Relaxed structures: SiC

One point defect at a time was put into SiC: Si vacancy; C vacancy; Si-on-C antisite. The perfect cell has 36 atoms. Its lattice was held, and the atoms relaxed.

A neutral Si vacancy in SiC (P63/mmc), 36-atom cell, relaxed in PBEsol (VASP):
{"group": "R-3m", "cell": {"a": 8.564, "c": 14.213}, "sites": [["C", "18h", 0.1016, 0.5508, 0.5825], ["C", "18h", 0.1092, 0.5546, 0.9167], ["C", "18h", 0.1106, 0.2212, 0.583], ["Si", "3b", 0, 0, 0.5], ["Si", "6c", 0, 0, 0.1366], ["Si", "6c", 0, 0, 0.3234], ["Si", "18f", 0, 0.3276, 0], ["Si", "18g", 0, 0.3325, 0.5]]}

A neutral C vacancy in SiC (P63/mmc), 36-atom cell, relaxed in PBEsol (VASP):
{"group": "R3m", "cell": {"a": 8.564, "c": 14.213}, "sites": [["C", "3a", 0, 0, 0.028], ["C", "3a", 0, 0, 0.3603], ["C", "9b", 0.1099, 0.2197, 0.5292], ["C", "9b", 0.1104, 0.2209, 0.8598], ["C", "9b", 0.1109, 0.2219, 0.194], ["C", "18c", 0.0008, 0.3314, 0.6944], ["Si", "9b", 0.2188, 0.4376, 0.2754], ["Si", "9b", 0.2197, 0.4395, 0.4475], ["Si", "9b", 0.2198, 0.1099, 0.9459], ["Si", "9b", 0.2202, 0.1101, 0.4436], ["Si", "9b", 0.2203, 0.1102, 0.2769], ["Si", "9b", 0.2222, 0.4444, 0.7781]]}

A neutral Si-on-C antisite in SiC (P63/mmc), 36-atom cell, relaxed in PBEsol (VASP):
{"group": "R3m", "cell": {"a": 8.564, "c": 14.213}, "sites": [["C", "3a", 0, 0, 0.0281], ["C", "3a", 0, 0, 0.3597], ["C", "9b", 0.1059, 0.5529, 0.5309], ["C", "9b", 0.1096, 0.2192, 0.1915], ["C", "9b", 0.1103, 0.2206, 0.5283], ["C", "18c", 0.0037, 0.3356, 0.0277], ["Si", "3a", 0, 0, 0.6961], ["Si", "9b", 0.2103, 0.4205, 0.274], ["Si", "9b", 0.2103, 0.4206, 0.4483], ["Si", "9b", 0.2189, 0.1095, 0.9453], ["Si", "9b", 0.2201, 0.1101, 0.443], ["Si", "9b", 0.2214, 0.4428, 0.7777], ["Si", "9b", 0.2215, 0.4429, 0.9443]]}
